Trigonal LaZr3Al8 from first principles

This crystal was built from YZr3Al8 (P3m1) by replacing Y by La.

r2SCAN: meta-GGA DFT, gave the structure
HSE06: hybrid DFT, relaxed for itself
PBEsol: plane-wave DFT, relaxed for itself

Computing times, on virtual CPUs of a shared Intel Xeon server
Method | k-points | One run
r2SCAN | 8×8×4 | 2.4 min on 1 CPU
PBEsol | 8×8×4 | 1.7 min on 1 CPU
r2SCAN+D3(BJ) | 8×8×4 | 1.7 min on 1 CPU
HSE06 | 8×8×4 | 2.1 min on 8 CPUs
One run is the wall time to compute the 12-atom cell from scratch, at fixed geometry with those k-points, plus any analysis of its bands, orbitals and charges, which differs between methods.

The resistivity is only the part that phonons cause in a perfect, ordered crystal, by the Boltzmann equation with harmonic phonons and no thermal expansion. In tests, half of 74 compounds measured 1.1 to 2 times r2SCAN's value, or 1.2 to 2.1 times PBEsol's, in part from their defects. A quarter measured more, carbides often several times as much, and a few about a third less than was computed. The mean over directions is the inverse of the mean conductivity, and is near a polycrystal's value. HSE06 tends to make a metal's bands too wide and its moments too large, so a GGA is often nearer to measurement.

The crystal is trigonal (P3m1). Its primitive cell in extended XYZ format, in Å:
12
Lattice="5.3572 0 0 -2.6786 4.6395 0 0 0 9.1059" pbc="T T T"
Al 2.679 1.546 3.998
Al 2.679 1.546 8.46
Al 1.316 2.333 1.824
Al 0 4.612 1.824
Al -1.316 2.333 1.824
Al 4.044 0.758 6.15
Al 2.679 3.123 6.15
Al 1.314 0.758 6.15
La 0 0 9.097
Zr 0 0 3.382
Zr 0 3.093 4.562
Zr 0 3.093 7.74

Property | r2SCAN | HSE06 | PBEsol
Formation energy (eV/atom) | −0.528 | −0.537 | −0.480
Volume per atom (Å³) | 18.86 | 18.86 | 18.53
Resistivity from phonons at 300 K (mean over directions), in μΩ cm | 45.4 | n/a | n/a
Bulk modulus (GPa) | n/a | n/a | 100

It has no band gap in r2SCAN. It has none in HSE06 either.

At 0 K, r2SCAN finds no imaginary vibration in a supercell of 96 atoms.